Orthorhombic AlB3As2P2 from first principles

AlB3As2P2 was derived from AlB3N2P2 (Pmm2; itself made from BN by substitution) by replacing N by As.

How was it computed?
The DFT code relaxed the cell in PBE+D3(BJ), with the DFT code's soft PAW datasets, plane waves to 420 eV, Gaussian smearing of 0.1 eV.

Computing times, on virtual CPUs of a shared Intel Xeon (Granite Rapids) server
Method | k-points | One run
PBE+D3(BJ) | 11×6×7 | 1.9 min on 1 CPU
One run is the wall time to compute the 8-atom cell from scratch, at fixed geometry with those k-points, plus any analysis of its bands, orbitals and charges, which differs between methods.

A machine-learned potential finds that this structure, once disturbed, distorts and gains at least 346 meV per atom. The formation energy's elemental references include orthorhombic P.

Where are the atoms?
The crystal is orthorhombic, Pmm2 (No. 25), with a = 3.404 Å, b = 6.865 Å, c = 6.130 Å. Its sites are B 1d (1/2, 1/2, 0.988), 1c (1/2, 0, 0.325), 1b (0, 1/2, 0.508); As 1c (1/2, 0, 0.630), 1d (1/2, 1/2, 0.330); Al 1a (0, 0, 0.853); P 1a (0, 0, 0.203), 1b (0, 1/2, 0.829). Al has 2 As at 2.18 and 1 P at 2.15 Å.

What does the calculation predict?
Property | PBE+D3(BJ)
Formation energy (eV/atom) | 0.418
Volume per atom (Å³) | 17.90

It has no band gap in PBE+D3(BJ).

What is known of its stability?
In PBE+D3(BJ) it is unstable against its elements.